Relaxed structures: BaHfInSi2

Hydrostatic pressure was applied to BaHfInSi2. The atoms and the lattice relaxed at each pressure.

BaHfInSi2 (Cmmm), at 0.5 GPa, relaxed in PBE (VASP):
{"group": "Cmmm", "cell": {"a": 10.9, "b": 11.471, "c": 3.887}, "sites": [["Ba", "4h", 0.1561, 0, 0.5], ["Hf", "4j", 0, 0.3534, 0.5], ["In", "4e", 0.25, 0.25, 0], ["Si", "4g", 0.1078, 0.5, 0], ["Si", "4i", 0, 0.1861, 0]]}

BaHfInSi2 (Cmmm), at 1 GPa, relaxed in PBE (VASP):
{"group": "Cmmm", "cell": {"a": 10.861, "b": 11.441, "c": 3.878}, "sites": [["Ba", "4h", 0.1561, 0, 0.5], ["Hf", "4j", 0, 0.353, 0.5], ["In", "4e", 0.25, 0.25, 0], ["Si", "4g", 0.108, 0.5, 0], ["Si", "4i", 0, 0.1855, 0]]}

BaHfInSi2 (Cmmm), at 1.5 GPa, relaxed in PBE (VASP):
{"group": "Cmmm", "cell": {"a": 10.824, "b": 11.411, "c": 3.869}, "sites": [["Ba", "4h", 0.156, 0, 0.5], ["Hf", "4j", 0, 0.3527, 0.5], ["In", "4e", 0.25, 0.25, 0], ["Si", "4g", 0.1082, 0.5, 0], ["Si", "4i", 0, 0.185, 0]]}
